FeNi9Li2 (P4/mmm)

This crystal was built from FePt9Cu2 (P4/mmm) by replacing Pt by Ni, then replacing Cu by Li.

VASP relaxed the cell in r2SCAN, with PBE PAW potentials (Li_sv, Fe, Ni), a 520 eV cutoff, Gaussian smearing of 0.1 eV. A copy was also relaxed with PBEsol (VASP) and the machine-learned potential PET-OMat-S.

Computing times, on virtual CPUs of a shared AMD EPYC server
Method | k-points | One run
r2SCAN (VASP) | 9×9×3 | not given
PBEsol (VASP) | 9×9×3 | not given
PET-OMat-S | n/a | under 1 s on 1 CPU
PBEsol+DMFT (w2dynamics) | 10×10×4 | 21 min on 16 CPUs
One run is the wall time to compute the 12-atom cell from scratch, at fixed geometry with those k-points, plus any analysis of its bands, orbitals and charges, which differs between methods. DMFT's k-points and times are for primitive cells, which can have fewer atoms, and one run covers its bands and all the iterations of its loop.

r2SCAN tends to overstate a metal's moments. Optical values are for the mean permittivity over polarisations, from direct transitions, broadened by 0.1 eV or more, and lack excitons, local fields and phonons. They have a k-mesh of their own (12×12×4), which can leave them a few per cent off. Free electrons have Gaussian fillings of 0.2 eV here, and an assumed damping of 0.1 eV. In tests on known metals, the reflectance of orange or red light was typically 5 points off, but up to 30 in coloured ones such as copper and gold. In tests on known crystals, the index and extinction at 193 nm were typically 0.1 off, and at times 0.6. The density of states is a broadened average over interpolated bands, and can be 20% or more from the value at the Fermi level itself. The spins were started parallel, and another order may lie lower.

The crystal is tetragonal (P4/mmm). Its primitive cell in fractional coordinates:
a, b, c = 3.504, 3.504, 10.417 Å; α, β, γ = 90°, 90°, 90°
Fe 0 0 0
Li 0 0 0.3338
Li 0 0 0.6662
Ni 0.5 0.5 0
Ni 0 0.5 0.5
Ni 0.5 0 0.5
Ni 0.5 0.5 0.3345
Ni 0.5 0.5 0.6655
Ni 0 0.5 0.1665
Ni 0 0.5 0.8335
Ni 0.5 0 0.1665
Ni 0.5 0 0.8335

Property | r2SCAN | PBEsol | PET-OMat-S
Formation energy (eV/atom) | −0.008 | 0.004 | −0.026
Spin moment per atom (μB) | 0.69 | 0.61 | n/a
Volume per atom (Å³) | 10.66 | 10.46 | 10.83
Reflectance at 589 nm (%) | 69.9 | 71.2 | n/a
Refractive index at 589 nm | 2.47 | 2.23 | n/a
Extinction coefficient at 193 nm | 1.88 | 1.87 | n/a
Bulk modulus (GPa) | n/a | n/a | 150
Density of states within 0.4 eV of E_F (states/eV per atom) | 0.73 | 1.08 | n/a

It has no band gap in r2SCAN, and the states at the Fermi level are mainly Ni d. Dynamical mean-field theory (PBEsol+DMFT in w2dynamics; U = 6.6 eV and J = 0.82 eV on Fe d; U = 8.5 eV and J = 0.93 eV on Ni d) describes the paramagnet at 600 K. Such results depend on U and J. The paramagnet is a metal whose carriers scatter off the localised d electrons of Fe, so no mass enhancement is given. It has unscreened d moments of up to 2.4 μB.

At 0 K, PET-OMat-S finds no imaginary vibration in a supercell of 48 atoms.